Relaxed structures: Cd2Hg2ZnTe5

In Cd2Hg2ZnTe5, every Te atom was replaced by S or Se. Each began in the structure of Cd2Hg2ZnTe5, and the atoms and the lattice relaxed within its symmetry.

Cd2Hg2ZnTe5 (Imm2), relaxed in r2SCAN (our DFT code):
{"group": "Imm2", "cell": {"a": 4.568, "b": 4.572, "c": 32.488}, "sites": [["Cd", "2a", 0, 0, 0.2045], ["Cd", "2a", 0, 0, 0.6016], ["Hg", "2a", 0, 0, 0.3953], ["Hg", "2a", 0, 0, 0.9985], ["Te", "2b", 0, 0.5, 0.1532], ["Te", "2b", 0, 0.5, 0.3435], ["Te", "2b", 0, 0.5, 0.5504], ["Te", "2b", 0, 0.5, 0.7562], ["Te", "2b", 0, 0.5, 0.947], ["Zn", "2a", 0, 0, 0.7999]]}

Cd2Hg2ZnTe5 (Imm2), relaxed in PBEsol (our DFT code):
{"group": "Imm2", "cell": {"a": 4.529, "b": 4.533, "c": 32.122}, "sites": [["Cd", "2b", 0, 0.5, 0.2044], ["Cd", "2b", 0, 0.5, 0.6017], ["Hg", "2b", 0, 0.5, 0.3954], ["Hg", "2b", 0, 0.5, 0.9986], ["Te", "2a", 0, 0, 0.1531], ["Te", "2a", 0, 0, 0.3435], ["Te", "2a", 0, 0, 0.5505], ["Te", "2a", 0, 0, 0.756], ["Te", "2a", 0, 0, 0.9471], ["Zn", "2b", 0, 0.5, 0.7998]]}

Cd2Hg2ZnTe5 (Imm2), relaxed in LDA (SIESTA):
{"group": "Imm2", "cell": {"a": 4.437, "b": 4.444, "c": 31.678}, "sites": [["Cd", "2b", 0, 0.5, 0.2045], ["Cd", "2b", 0, 0.5, 0.6018], ["Hg", "2b", 0, 0.5, 0.3953], ["Hg", "2b", 0, 0.5, 0.9985], ["Te", "2a", 0, 0, 0.1532], ["Te", "2a", 0, 0, 0.3438], ["Te", "2a", 0, 0, 0.5501], ["Te", "2a", 0, 0, 0.7563], ["Te", "2a", 0, 0, 0.9469], ["Zn", "2b", 0, 0.5, 0.7997]]}

Cd2Hg2ZnS5 (Imm2), relaxed in r2SCAN (our DFT code):
{"group": "Imm2", "cell": {"a": 4.078, "b": 4.081, "c": 29.278}, "sites": [["Cd", "2b", 0, 0.5, 0.2059], ["Cd", "2b", 0, 0.5, 0.6028], ["Hg", "2b", 0, 0.5, 0.3933], ["Hg", "2b", 0, 0.5, 0.9986], ["S", "2a", 0, 0, 0.1544], ["S", "2a", 0, 0, 0.3406], ["S", "2a", 0, 0, 0.5515], ["S", "2a", 0, 0, 0.7576], ["S", "2a", 0, 0, 0.9461], ["Zn", "2b", 0, 0.5, 0.7992]]}

Cd2Hg2ZnS5 (Imm2), relaxed in PBEsol (our DFT code):
{"group": "Imm2", "cell": {"a": 4.048, "b": 4.051, "c": 28.971}, "sites": [["Cd", "2a", 0, 0, 0.2057], ["Cd", "2a", 0, 0, 0.6027], ["Hg", "2a", 0, 0, 0.3935], ["Hg", "2a", 0, 0, 0.9987], ["S", "2b", 0, 0.5, 0.1543], ["S", "2b", 0, 0.5, 0.3408], ["S", "2b", 0, 0.5, 0.5514], ["S", "2b", 0, 0.5, 0.7574], ["S", "2b", 0, 0.5, 0.9462], ["Zn", "2a", 0, 0, 0.7992]]}

Cd2Hg2ZnSe5 (Imm2), relaxed in r2SCAN (our DFT code):
{"group": "Imm2", "cell": {"a": 4.267, "b": 4.271, "c": 30.511}, "sites": [["Cd", "2b", 0, 0.5, 0.2053], ["Cd", "2b", 0, 0.5, 0.6025], ["Hg", "2b", 0, 0.5, 0.394], ["Hg", "2b", 0, 0.5, 0.9987], ["Se", "2a", 0, 0, 0.154], ["Se", "2a", 0, 0, 0.3414], ["Se", "2a", 0, 0, 0.5514], ["Se", "2a", 0, 0, 0.7569], ["Se", "2a", 0, 0, 0.9465], ["Zn", "2b", 0, 0.5, 0.7993]]}

Cd2Hg2ZnSe5 (Imm2), relaxed in PBEsol (our DFT code):
{"group": "Imm2", "cell": {"a": 4.239, "b": 4.241, "c": 30.219}, "sites": [["Cd", "2a", 0, 0, 0.2051], ["Cd", "2a", 0, 0, 0.6025], ["Hg", "2a", 0, 0, 0.3942], ["Hg", "2a", 0, 0, 0.9988], ["Se", "2b", 0, 0.5, 0.1539], ["Se", "2b", 0, 0.5, 0.3417], ["Se", "2b", 0, 0.5, 0.5513], ["Se", "2b", 0, 0.5, 0.7567], ["Se", "2b", 0, 0.5, 0.9466], ["Zn", "2a", 0, 0, 0.7992]]}

Cd2Hg2ZnSe5 (Imm2), relaxed in MS-PBEl (VASP):
{"group": "Imm2", "cell": {"a": 4.289, "b": 4.291, "c": 30.702}, "sites": [["Cd", "2a", 0, 0, 0.2051], ["Cd", "2a", 0, 0, 0.602], ["Hg", "2a", 0, 0, 0.3945], ["Hg", "2a", 0, 0, 0.9985], ["Se", "2b", 0, 0.5, 0.1536], ["Se", "2b", 0, 0.5, 0.3424], ["Se", "2b", 0, 0.5, 0.5506], ["Se", "2b", 0, 0.5, 0.7569], ["Se", "2b", 0, 0.5, 0.9466], ["Zn", "2a", 0, 0, 0.7997]]}

Cd2Hg2ZnSe5 (Imm2), relaxed in LDA (SIESTA):
{"group": "Imm2", "cell": {"a": 4.161, "b": 4.174, "c": 29.838}, "sites": [["Cd", "2a", 0, 0, 0.2054], ["Cd", "2a", 0, 0, 0.6027], ["Hg", "2a", 0, 0, 0.3938], ["Hg", "2a", 0, 0, 0.9987], ["Se", "2b", 0, 0.5, 0.1542], ["Se", "2b", 0, 0.5, 0.3416], ["Se", "2b", 0, 0.5, 0.5512], ["Se", "2b", 0, 0.5, 0.7572], ["Se", "2b", 0, 0.5, 0.9464], ["Zn", "2a", 0, 0, 0.7989]]}
